Computed properties of HfMoNi2Si8 (P2/m)

HfMoNi2Si8 was derived from TiNiSi4 (R-3m; itself made from NiSi2 by substitution) by replacing Ti by Hf, then replacing 50% of the Hf by Mo in an ordered pattern.

How was it computed?
Our DFT code relaxed the cell in PBEsol, with our DFT code's soft PAW datasets, plane waves to 420 eV, Gaussian smearing of 0.1 eV. A copy was also relaxed with the machine-learned potential PET-OMat-S.

Computing times, on virtual CPUs of a shared Intel Xeon (Granite Rapids) server
Method | k-points | One run
PBEsol (our DFT code) | 9×5×4 | 2.1 min on 1 CPU
r2SCAN (VASP) | 9×5×4 | not given
PET-OMat-S | n/a | under 1 s on 1 CPU
One run is the wall time to compute the 12-atom cell from scratch, at fixed geometry with those k-points, plus any analysis of its bands, orbitals and charges, which differs between methods.

The density of states is a broadened average over interpolated bands, and can be 20% or more from the value at the Fermi level itself. The properties listed below are for a state with no moment on Ni.

Where are the atoms?
data_HfMoNi2Si8
_symmetry_space_group_name_H-M 'P2/m'
_symmetry_Int_Tables_number 10
_cell_length_a 6.348
_cell_length_b 3.661
_cell_length_c 7.891
_cell_angle_alpha 90
_cell_angle_beta 105.79
_cell_angle_gamma 90
loop_
_atom_site_label
_atom_site_fract_x
_atom_site_fract_y
_atom_site_fract_z
Si1 0.1241 0.5 0.8709
Si2 0.3791 0 0.1348
Si3 0.0916 0 0.3025
Si4 0.6069 0.5 0.2984
Mo1 0 0.5 0.5
Hf1 0.5 0 0.5
Ni1 0 0 0
Ni2 0.5 0.5 0

What is known of its stability?
At 0 K, PBEsol finds no imaginary vibration at the zone centre, though PET-OMat-S finds it unstable, with imaginary vibration in a supercell of 48 atoms (down to 69i cm⁻¹).

What does the calculation predict?
Property | PBEsol | PET-OMat-S
Formation energy (eV/atom) | −0.315 | −0.251
Volume per atom (Å³) | 14.70 | 15.10
Bulk modulus (GPa) | 153 | 137
Density of states within 0.4 eV of E_F (states/eV per atom) | 0.39 | n/a
Shear modulus (GPa) | 74 | 66

It has no band gap in PBEsol.